Computed properties of LiNbOsSn (F-43m)

LiNbOsSn was derived from LiNbOsSi (F-43m) by replacing Si by Sn.

The geometry is from r2SCAN (VASP, 520 eV cutoff) under symmetry constraints. Single-point runs followed with the hybrid HSE06 (VASP).

Computing times, on virtual CPUs of a shared Intel Xeon server
Method | k-points | One run
r2SCAN (VASP) | 8×8×8 | not given
mBEEF (VASP) | 8×8×8 | not given
M11 (VASP) | 5×5×5 | not given
HSE06 (VASP) | 5×5×5 | not given
RPA@r2SCAN (VASP) | n/a | not given
PBEsol+DMFT (w2dynamics) | 16×16×16 | 6.3 min on 8 CPUs
One run is the wall time to compute the 4-atom cell from scratch, at fixed geometry with those k-points, plus any analysis of its bands, orbitals and charges, which differs between methods. The RPA's time for a cell covers about twenty starts of its program, on the primitive cell and several k-meshes, which count as one run. DMFT's k-points and times are for primitive cells, which can have fewer atoms, and one run covers its bands and all the iterations of its loop.

Spin-orbit coupling is left out of the gap, though the crystal holds Os. A mobility here is the drift mobility that phonons alone allow, with no impurities, defects or alloy disorder; a Hall mobility can be 0.6 to 2 times that. It is from the Boltzmann equation at the r2SCAN geometry, with bands fitted to a separate HSE06 run and spin–orbit coupling added. The phonons and couplings are PBEsol's, as the program for them takes no meta-GGA. The phonons are adjusted to match the speeds of sound and zone-centre vibrations of r2SCAN (VASP), and PBEsol's permittivity is lowered by a rule tuned to measured ones. In tests with r2SCAN the mobility was 0.7 to 1.2 times the highest measured one for the purest crystals (Si, Ge, GaAs and InP). Across 33 crystals this ratio was typically 1.3, as it was with PBEsol, and between 0.8 and 5 in four cases out of five. A change of under about 10% can be numerical.

The crystal is cubic (F-43m). Its primitive cell in POSCAR format:
LiNbOsSn
1.0
0 3.1645 3.1645
3.1645 0 3.1645
3.1645 3.1645 0
Li Sn Nb Os
1 1 1 1
Direct
0 0 0
0.25 0.25 0.25
0.75 0.75 0.75
0.5 0.5 0.5

Band gap (eV): r2SCAN gives 0.55, HSE06 gives 0.95
Formation energy (eV/atom): r2SCAN gives −0.394
Volume per atom (Å³): r2SCAN gives 15.85
Electron mobility at 300 K (mean over directions), in cm²/(V s): r2SCAN gives 247

In r2SCAN the gap is indirect; the valence edge is mainly Os d and Nb d; the conduction edge is mainly Nb d. M11 typically makes a semiconductor's gap 4.2 eV too wide. The hybrid M11 in the program VASP disagrees on the band gap, giving 5.29 eV. Local-orbital PBEsol in the program SIESTA disagrees on the band gap, giving 0.30 eV. Dynamical mean-field theory (PBEsol+DMFT in w2dynamics; U = 3 eV and J = 0.48 eV on Nb d) describes the paramagnet at 600 K. Such results depend on U and J, and a gap is typically 0.6 eV off. The paramagnet is an insulator, whose states are 34% Nb d just below the gap and 73% just above. It has a gap of about 0.4 eV and no large unscreened d moment.

At 0 K, r2SCAN finds no imaginary vibration at the zone centre, though the machine-learned potential SevenNet-l3i5+D3(BJ) finds it unstable, with imaginary vibration in a supercell of 32 atoms (down to 33i cm⁻¹). The RPA's numerical error is about 5 meV per atom in a crystal with a clear gap and 15 in one without, or at times three times that, so it doesn't resolve smaller differences. In RPA@r2SCAN (VASP), at the r2SCAN geometry, this crystal's formation energy from the elements is −0.368 eV/atom.